Crystal record: SnGe3Te4 (C2/m)

The starting structure is that of GeTe (Fm-3m), with 1/4 of the Ge replaced by Sn in one ordered arrangement.

Structure relaxed by PBEsol in the program GPAW. Also run on that structure: the hybrid HSE06@PBE (GPAW). Relaxed separately: the machine-learned potential PET-MAD-S 1.6.

Computing times, on virtual CPUs of a shared server
Method | k-points | One run
PBEsol (GPAW) | 6×6×4 | 3.7 min on 4 CPUs
HSE06@PBE (GPAW) | 4×4×2 | 8.9 min on 2 CPUs
PET-MAD-S 1.6 | n/a | under 1 s on 1 CPU
One run is the wall time to compute the 8-atom cell from scratch, at fixed geometry with those k-points, plus any analysis of its bands, orbitals and charges, which differs between methods.

A machine-learned potential finds that this structure, once disturbed, distorts and gains at least 19 meV per atom. Spin-orbit coupling is left out of the properties listed below, though the crystal holds Te.

Band gap (eV): PBEsol gives 0.13, HSE06@PBE gives 0.31
Formation energy (eV/atom): PBEsol gives −0.136, PET-MAD-S 1.6 gives −0.073
Volume per atom (Å³): PBEsol gives 26.89, PET-MAD-S 1.6 gives 28.10
Bulk modulus (GPa): PET-MAD-S 1.6 gives 42

At 0 K, PET-MAD-S 1.6 finds it unstable, with imaginary vibration at the zone centre (down to 82i cm⁻¹).

The crystal is monoclinic (C2/m). Its primitive cell in extended XYZ format, in Å:
8
Lattice="-1.244 -2.1167 -6.914 -1.244 2.1167 -6.914 7.3504 0 -0.0032" pbc="T T T"
Ge 0 0 0
Ge -0.049 0 -10.413
Ge 4.912 0 -3.419
Sn 2.431 0 -6.916
Te 2.36 0 -1.839
Te 2.503 0 -11.992
Te 4.961 0 -8.663
Te -0.098 0 -5.168

Sn has 6 Te at 3.07 to 3.10 Å; Ge has 6 Te at 2.92 to 3.00 Å.